Relaxed structures: NaFeAs

One point defect at a time was put into NaFeAs: Na vacancy; Fe vacancy; As vacancy. The perfect cell has 24 atoms. Its lattice was held, and the atoms relaxed.

A neutral Na vacancy in NaFeAs (P4/nmm), 24-atom cell, spin-polarized, relaxed in PBE (VASP) (doubtful):
{"group": "I4mm", "cell": {"a": 7.853, "c": 13.784}, "sites": [["As", "2a", 0, 0, 0.1554], ["As", "2a", 0, 0, 0.6609], ["As", "4b", 0, 0.5, 0.1575], ["As", "8c", 0.2465, 0.2465, 0.3439], ["Fe", "8d", 0, 0.2488, 0.2495], ["Fe", "8d", 0, 0.2501, 0.752], ["Na", "2a", 0, 0, 0.9244], ["Na", "4b", 0, 0.5, 0.4237], ["Na", "8c", 0.2424, 0.2424, 0.5729]]}
